Crystal record: Zr3TiFe2Al6 (R3m)

Zr3TiFe2Al6 was built from Zr2FeAl3 (R-3m) by replacing 25% of the Zr by Ti in an ordered pattern.

How was it computed?
Structure relaxed by PBEsol in a DFT program. Relaxed separately: the machine-learned potential PET-OMat-S.

Computing times, on virtual CPUs of a shared AMD EPYC server
Method | k-points | One run
PBEsol | 7×7×7 | 2.2 min on 1 CPU
r2SCAN | 7×7×7 | 2.8 min on 1 CPU
PET-OMat-S | n/a | under 1 s on 1 CPU
PBEsol+DMFT (w2dynamics) | 8×8×8 | not given
One run is the wall time to compute the 12-atom cell from scratch, at fixed geometry with those k-points, plus any analysis of its bands, orbitals and charges, which differs between methods. DMFT's k-points and times are for primitive cells, which can have fewer atoms, and one run covers its bands and all the iterations of its loop.

Bulk Zr3TiFe2Al6 was computed with parallel spins. At its relaxed geometry under PBEsol, the lower of two antiparallel starts ends about 25 meV per magnetic atom higher, and no other order was tried.

Where are the atoms?
The crystal is trigonal (R3m). Its primitive cell in extended XYZ format, in Å:
12
Lattice="-2.5965 4.4973 0 5.193 0 0 -2.5965 1.4991 -8.2092" pbc="T T T"
Al 0 4.503 -6.131
Al 0 1.498 -2.073
Al -1.303 2.246 -6.131
Al 1.299 3.748 -2.073
Al 1.303 2.246 -6.131
Al -1.299 3.748 -2.073
Fe -2.597 4.497 -0.004
Fe 0 2.998 -4.099
Ti 2.597 1.499 -3.628
Zr -2.597 4.497 -7.732
Zr 2.597 1.499 -0.507
Zr -2.597 4.497 -4.569

What does the calculation predict?
Formation energy (eV/atom): PBEsol gives −0.442, PET-OMat-S gives −0.442
Spin moment per atom (μB): PBEsol gives 0.24
Volume per atom (Å³): PBEsol gives 15.98, PET-OMat-S gives 16.47
Bulk modulus (GPa): PET-OMat-S gives 118

It has no band gap in PBEsol, and the states at the Fermi level are mainly Zr d and Fe d. Dynamical mean-field theory (PBEsol+DMFT in w2dynamics; U = 6.6 eV and J = 0.82 eV on Fe d; U = 3.7 eV and J = 0.57 eV on Ti d) describes the paramagnet at 600 K. Such results depend on U and J. The paramagnet is a metal whose quasiparticles are damped, so its mass enhancement is rough. It has a mass enhancement of 1.5 and unscreened d moments of up to 1.1 μB.

What is known of its stability?
At 0 K, PBEsol finds no imaginary vibration at the zone centre. Its PBEsol energy of mixing from Zr2FeAl3 and Ti2FeAl3 in the R-3m structure is +6 meV/atom.